Tetragonal Ni2SeTe from first principles

Ni2SeTe was modelled from Mn2SeTe (P-4m2; itself made from MnSe by substitution) by replacing Mn by Ni.

How was it computed?
The geometry is from PBEsol (GPAW, 600 eV cutoff) under symmetry constraints.

Computing times, on virtual CPUs of a shared Intel Xeon (Granite Rapids) server
Method | k-points | One run
PBEsol (GPAW) | 7×7×7 | not given
r2SCAN (our DFT code) | 7×7×7 | 82 s on 1 CPU
HSE06 (our DFT code) | 4×4×4 | 2.2 min on 4 CPUs
One run is the wall time to compute the 8-atom cell from scratch, at fixed geometry with those k-points, plus any analysis of its bands, orbitals and charges, which differs between methods.

The density of states is a broadened average over interpolated bands, and can be 20% or more from the value at the Fermi level itself. The properties listed below are for a state with no moment on Ni.

Where are the atoms?
The crystal is tetragonal (P-4m2). Its 8-atom cell in extended XYZ format, in Å:
8
Lattice="0 -5.5132 0 0 0 5.5132 -5.2438 -2.7566 2.7566" pbc="T T T"
Ni -1.151 -1.378 1.378
Ni -4.093 -6.892 4.135
Ni -1.151 -4.135 4.135
Ni -4.093 -4.135 6.892
Se 0 -2.757 0
Se 0 0 2.757
Te -2.622 -2.757 2.757
Te -2.622 -5.513 5.513

What does the calculation predict?
Formation energy (eV/atom): PBEsol gives −0.128
Volume per atom (Å³): PBEsol gives 19.92
Density of states within 0.4 eV of E_F (states/eV per atom): PBEsol gives 0.94

It has no band gap in PBEsol. The machine-learned potential MACE-MPA-0 has no result, as it relaxes the crystal to another structure.